Relaxed structures: CaCoS2O8

A uniaxial stress strained CaCoS2O8 along [100]. Positive strain is tensile. Indices refer to the conventional cell of the ordered crystal (C2/m). The atoms and the rest of the lattice relaxed, so that the only stress is the imposed one.

CaCoS2O8 (C2/m), spin-polarized, relaxed in PBEsol (VASP):
{"group": "C2/m", "cell": {"a": 7.978, "b": 5.236, "c": 7.02, "beta": 93.1}, "sites": [["Ca", "2a", 0, 0, 0], ["Co", "2c", 0, 0, 0.5], ["O", "4i", 0.2211, 0.5, 0.0881], ["O", "4i", 0.2439, 0, 0.5595], ["O", "8j", 0.0307, 0.2661, 0.276], ["S", "4i", 0.1392, 0.5, 0.2714]]}

CaCoS2O8 (C2/m), -1% uniaxial strain along [100], spin-polarized, relaxed in HSE06 (VASP):
{"group": "C2/m", "cell": {"a": 8.005, "b": 5.236, "c": 7.134, "beta": 92.59}, "sites": [["Ca", "2a", 0, 0, 0], ["Co", "2c", 0, 0, 0.5], ["O", "4i", 0.2215, 0.5, 0.0916], ["O", "4i", 0.2452, 0, 0.5681], ["O", "8j", 0.0334, 0.2691, 0.275], ["S", "4i", 0.1398, 0.5, 0.2697]]}

CaCoS2O8 (C2/m), -1% uniaxial strain along [100], spin-polarized, relaxed in PBEsol (VASP):
{"group": "C2/m", "cell": {"a": 7.898, "b": 5.243, "c": 7.036, "beta": 93.26}, "sites": [["Ca", "2a", 0, 0, 0], ["Co", "2c", 0, 0, 0.5], ["O", "4i", 0.2191, 0.5, 0.0887], ["O", "4i", 0.2459, 0, 0.5589], ["O", "8j", 0.0274, 0.2661, 0.2758], ["S", "4i", 0.1366, 0.5, 0.2715]]}

CaCoS2O8 (C2/m), -1% uniaxial strain along [100], spin-polarized, relaxed in r2SCAN (VASP):
{"group": "C2/m", "cell": {"a": 7.886, "b": 5.241, "c": 7.087, "beta": 93.28}, "sites": [["Ca", "2a", 0, 0, 0], ["Co", "2c", 0, 0, 0.5], ["O", "4i", 0.2161, 0.5, 0.0906], ["O", "4i", 0.2486, 0, 0.5624], ["O", "8j", 0.0256, 0.2677, 0.2756], ["S", "4i", 0.1342, 0.5, 0.2711]]}

CaCoS2O8 (C2/m), -0.5% uniaxial strain along [100], spin-polarized, relaxed in HSE06 (VASP):
{"group": "C2/m", "cell": {"a": 8.045, "b": 5.232, "c": 7.127, "beta": 92.52}, "sites": [["Ca", "2a", 0, 0, 0], ["Co", "2c", 0, 0, 0.5], ["O", "4i", 0.2224, 0.5, 0.0912], ["O", "4i", 0.2442, 0, 0.5684], ["O", "8j", 0.035, 0.2691, 0.2751], ["S", "4i", 0.141, 0.5, 0.2696]]}

CaCoS2O8 (C2/m), -0.5% uniaxial strain along [100], spin-polarized, relaxed in PBEsol (VASP):
{"group": "C2/m", "cell": {"a": 7.938, "b": 5.24, "c": 7.028, "beta": 93.18}, "sites": [["Ca", "2a", 0, 0, 0], ["Co", "2c", 0, 0, 0.5], ["O", "4i", 0.2201, 0.5, 0.0884], ["O", "4i", 0.2449, 0, 0.5592], ["O", "8j", 0.029, 0.2661, 0.2759], ["S", "4i", 0.1379, 0.5, 0.2715]]}

CaCoS2O8 (C2/m), -0.5% uniaxial strain along [100], spin-polarized, relaxed in r2SCAN (VASP):
{"group": "C2/m", "cell": {"a": 7.926, "b": 5.238, "c": 7.08, "beta": 93.19}, "sites": [["Ca", "2a", 0, 0, 0], ["Co", "2c", 0, 0, 0.5], ["O", "4i", 0.2171, 0.5, 0.0903], ["O", "4i", 0.2476, 0, 0.5628], ["O", "8j", 0.0272, 0.2677, 0.2757], ["S", "4i", 0.1355, 0.5, 0.2711]]}

CaCoS2O8 (C2/m), +0.5% uniaxial strain along [100], spin-polarized, relaxed in HSE06 (VASP):
{"group": "C2/m", "cell": {"a": 8.126, "b": 5.223, "c": 7.112, "beta": 92.36}, "sites": [["Ca", "2a", 0, 0, 0], ["Co", "2c", 0, 0, 0.5], ["O", "4i", 0.2241, 0.5, 0.0905], ["O", "4i", 0.2424, 0, 0.5691], ["O", "8j", 0.038, 0.269, 0.2753], ["S", "4i", 0.1435, 0.5, 0.2694]]}

CaCoS2O8 (C2/m), +0.5% uniaxial strain along [100], spin-polarized, relaxed in PBEsol (VASP):
{"group": "C2/m", "cell": {"a": 8.018, "b": 5.232, "c": 7.013, "beta": 93.01}, "sites": [["Ca", "2a", 0, 0, 0], ["Co", "2c", 0, 0, 0.5], ["O", "4i", 0.222, 0.5, 0.0878], ["O", "4i", 0.243, 0, 0.5598], ["O", "8j", 0.0323, 0.2661, 0.2762], ["S", "4i", 0.1405, 0.5, 0.2713]]}

CaCoS2O8 (C2/m), +0.5% uniaxial strain along [100], spin-polarized, relaxed in r2SCAN (VASP):
{"group": "C2/m", "cell": {"a": 8.006, "b": 5.231, "c": 7.064, "beta": 93.02}, "sites": [["Ca", "2a", 0, 0, 0], ["Co", "2c", 0, 0, 0.5], ["O", "4i", 0.219, 0.5, 0.0896], ["O", "4i", 0.2457, 0, 0.5634], ["O", "8j", 0.0304, 0.2677, 0.276], ["S", "4i", 0.1381, 0.5, 0.2709]]}

CaCoS2O8 (C2/m), +1% uniaxial strain along [100], spin-polarized, relaxed in HSE06 (VASP):
{"group": "C2/m", "cell": {"a": 8.166, "b": 5.219, "c": 7.105, "beta": 92.29}, "sites": [["Ca", "2a", 0, 0, 0], ["Co", "2c", 0, 0, 0.5], ["O", "4i", 0.2249, 0.5, 0.0901], ["O", "4i", 0.2414, 0, 0.5695], ["O", "8j", 0.0396, 0.269, 0.2754], ["S", "4i", 0.1447, 0.5, 0.2693]]}

CaCoS2O8 (C2/m), +1% uniaxial strain along [100], spin-polarized, relaxed in PBEsol (VASP):
{"group": "C2/m", "cell": {"a": 8.057, "b": 5.228, "c": 7.005, "beta": 92.93}, "sites": [["Ca", "2a", 0, 0, 0], ["Co", "2c", 0, 0, 0.5], ["O", "4i", 0.223, 0.5, 0.0875], ["O", "4i", 0.2421, 0, 0.5601], ["O", "8j", 0.0338, 0.2661, 0.2763], ["S", "4i", 0.1418, 0.5, 0.2713]]}

CaCoS2O8 (C2/m), +1% uniaxial strain along [100], spin-polarized, relaxed in r2SCAN (VASP):
{"group": "C2/m", "cell": {"a": 8.046, "b": 5.227, "c": 7.056, "beta": 92.93}, "sites": [["Ca", "2a", 0, 0, 0], ["Co", "2c", 0, 0, 0.5], ["O", "4i", 0.2199, 0.5, 0.0893], ["O", "4i", 0.2447, 0, 0.5638], ["O", "8j", 0.032, 0.2677, 0.2761], ["S", "4i", 0.1394, 0.5, 0.2708]]}

CaCoS2O8 (C2/m), +1% uniaxial strain along [100], other dimensions held, spin-polarized, relaxed in HSE06 (VASP):
{"group": "C2/m", "cell": {"a": 8.167, "b": 5.228, "c": 7.119, "beta": 92.47}, "sites": [["Ca", "2a", 0, 0, 0], ["Co", "2c", 0, 0, 0.5], ["O", "4i", 0.225, 0.5, 0.0907], ["O", "4i", 0.2412, 0, 0.5695], ["O", "8j", 0.0397, 0.2692, 0.2752], ["S", "4i", 0.1448, 0.5, 0.2693]]}

CaCoS2O8 (C2/m), +1% uniaxial strain along [100], other dimensions held, spin-polarized, relaxed in PBEsol (VASP):
{"group": "C2/m", "cell": {"a": 8.058, "b": 5.236, "c": 7.021, "beta": 93.13}, "sites": [["Ca", "2a", 0, 0, 0], ["Co", "2c", 0, 0, 0.5], ["O", "4i", 0.223, 0.5, 0.0882], ["O", "4i", 0.2418, 0, 0.5601], ["O", "8j", 0.034, 0.2663, 0.2761], ["S", "4i", 0.1418, 0.5, 0.2712]]}

CaCoS2O8 (C2/m), +1% uniaxial strain along [100], other dimensions held, spin-polarized, relaxed in r2SCAN (VASP):
{"group": "C2/m", "cell": {"a": 8.046, "b": 5.234, "c": 7.072, "beta": 93.13}, "sites": [["Ca", "2a", 0, 0, 0], ["Co", "2c", 0, 0, 0.5], ["O", "4i", 0.2204, 0.5, 0.0902], ["O", "4i", 0.2444, 0, 0.5634], ["O", "8j", 0.0324, 0.2679, 0.2759], ["S", "4i", 0.1396, 0.5, 0.2709]]}
